Relaxed structures: HfAu5

Films of HfAu5 with (010) faces were cut to different thicknesses. Each has the bulk's composition, and bare surfaces. The in-plane lattice was held at the bulk's, and all atoms relaxed.

The (010) surface of HfAu5 (Cmmm), 6.0 Å film, relaxed in r2SCAN:
6
Lattice="4.0752 0 0 0 4.3965 0 0 0 16.9693" pbc="T T F"
Au 0 0 6.539
Au 2.038 2.198 6.515
Au 2.038 0 8.485
Hf 0 2.198 8.485
Au 0 0 10.43
Au 2.038 2.198 10.455

The (010) surface of HfAu5 (Cmmm), 6.0 Å film, relaxed in PBEsol:
6
Lattice="4.0505 0 0 0 4.3186 0 0 0 16.9693" pbc="T T F"
Au 0 0 6.54
Au 2.025 2.159 6.515
Au 2.025 0 8.485
Hf 0 2.159 8.485
Au 0 0 10.429
Au 2.025 2.159 10.454

The (010) surface of HfAu5 (Cmmm), 12.0 Å film, relaxed in r2SCAN:
12
Lattice="4.0752 0 0 0 4.3965 0 0 0 22.991" pbc="T T F"
Au 2.038 2.198 6.442
Au 0 0 6.588
Hf 0 2.198 8.413
Au 2.038 0 8.56
Au 2.038 2.198 10.418
Au 0 0 10.488
Au 0 2.198 12.503
Au 2.038 0 12.573
Au 2.038 2.198 14.431
Hf 0 0 14.578
Au 0 2.198 16.403
Au 2.038 0 16.549

The (010) surface of HfAu5 (Cmmm), 12.0 Å film, relaxed in PBEsol:
12
Lattice="4.0505 0 0 0 4.3186 0 0 0 22.991" pbc="T T F"
Au 2.025 2.159 6.472
Au 0 0 6.577
Hf 0 2.159 8.433
Au 2.025 0 8.561
Au 2.025 2.159 10.449
Au 0 0 10.477
Au 2.025 0 12.542
Au 0 2.159 12.514
Au 2.025 2.159 14.43
Hf 0 0 14.558
Au 0 2.159 16.414
Au 2.025 0 16.519

The (010) surface of HfAu5 (Cmmm), 18.1 Å film, relaxed in r2SCAN:
18
Lattice="4.0752 0 0 0 4.3965 0 0 0 29.0126" pbc="T T F"
Au 2.038 2.198 6.436
Au 0 0 6.574
Hf 0 2.198 8.408
Au 2.038 0 8.555
Au 2.038 2.198 10.411
Au 0 0 10.47
Au 2.038 0 12.528
Au 0 2.198 12.533
Hf 0 0 14.506
Au 2.038 2.198 14.506
Au 2.038 0 16.484
Au 0 2.198 16.479
Au 0 0 18.542
Au 2.038 2.198 18.601
Au 2.038 0 20.458
Hf 0 2.198 20.605
Au 0 0 22.439
Au 2.038 2.198 22.577

The (010) surface of HfAu5 (Cmmm), 18.1 Å film, relaxed in PBEsol:
18
Lattice="4.0505 0 0 0 4.3186 0 0 0 29.0126" pbc="T T F"
Au 2.025 2.159 6.481
Au 0 0 6.582
Hf 0 2.159 8.442
Au 2.025 0 8.571
Au 2.025 2.159 10.449
Au 0 0 10.48
Au 2.025 0 12.525
Au 0 2.159 12.54
Hf 0 0 14.506
Au 2.025 2.159 14.506
Au 2.025 0 16.487
Au 0 2.159 16.472
Au 0 0 18.533
Au 2.025 2.159 18.564
Au 2.025 0 20.442
Hf 0 2.159 20.571
Au 0 0 22.431
Au 2.025 2.159 22.532
